Relaxed structures: TbNiC2

In TbNiC2, every Ni atom was replaced by Cu, Pd or Pt. Each began in the structure of TbNiC2, and the atoms and the lattice relaxed within its symmetry.

TbNiC2 (Amm2), spin-polarized, relaxed in PBEsol:
{"group": "Amm2", "cell": {"a": 3.559, "b": 4.488, "c": 5.915}, "sites": [["C", "4e", 0.5, 0.1535, 0.2995], ["Ni", "2b", 0.5, 0, 0.6101], ["Tb", "2a", 0, 0, 0.0019]]}

TbNiC2 (Amm2), spin-polarized, relaxed in r2SCAN:
{"group": "Amm2", "cell": {"a": 3.622, "b": 4.482, "c": 5.994}, "sites": [["C", "4e", 0.5, 0.1527, 0.3004], ["Ni", "2b", 0.5, 0, 0.6097], ["Tb", "2a", 0, 0, 0.0005]]}

TbCuC2 (Amm2), spin-polarized, relaxed in r2SCAN:
{"group": "Amm2", "cell": {"a": 3.564, "b": 4.504, "c": 6.273}, "sites": [["C", "4e", 0.5, 0.1515, 0.3017], ["Cu", "2b", 0.5, 0, 0.6121], ["Tb", "2a", 0, 0, 0.9957]]}

TbPdC2 (Amm2), spin-polarized, relaxed in r2SCAN:
{"group": "Amm2", "cell": {"a": 3.602, "b": 4.759, "c": 6.506}, "sites": [["C", "4e", 0.5, 0.1408, 0.2987], ["Pd", "2b", 0.5, 0, 0.6136], ["Tb", "2a", 0, 0, 0.0001]]}

TbPtC2 (Amm2), spin-polarized, relaxed in r2SCAN:
{"group": "Amm2", "cell": {"a": 3.68, "b": 4.666, "c": 6.55}, "sites": [["C", "4e", 0.5, 0.1458, 0.302], ["Pt", "2b", 0.5, 0, 0.6104], ["Tb", "2a", 0, 0, 0.9967]]}

TbPdC2 (Amm2), held on the lattice of TbNiC2, spin-polarized, relaxed in PBEsol:
{"group": "Amm2", "cell": {"a": 3.559, "b": 4.488, "c": 5.915}, "sites": [["C", "4e", 0.5, 0.1496, 0.2971], ["Pd", "2b", 0.5, 0, 0.6117], ["Tb", "2a", 0, 0, 0.0051]]}

TbPdC2 (Amm2), held on the lattice of TbNiC2, spin-polarized, relaxed in r2SCAN:
{"group": "Amm2", "cell": {"a": 3.621, "b": 4.482, "c": 5.994}, "sites": [["C", "4e", 0.5, 0.1484, 0.2987], ["Pd", "2b", 0.5, 0, 0.612], ["Tb", "2a", 0, 0, 0.0018]]}
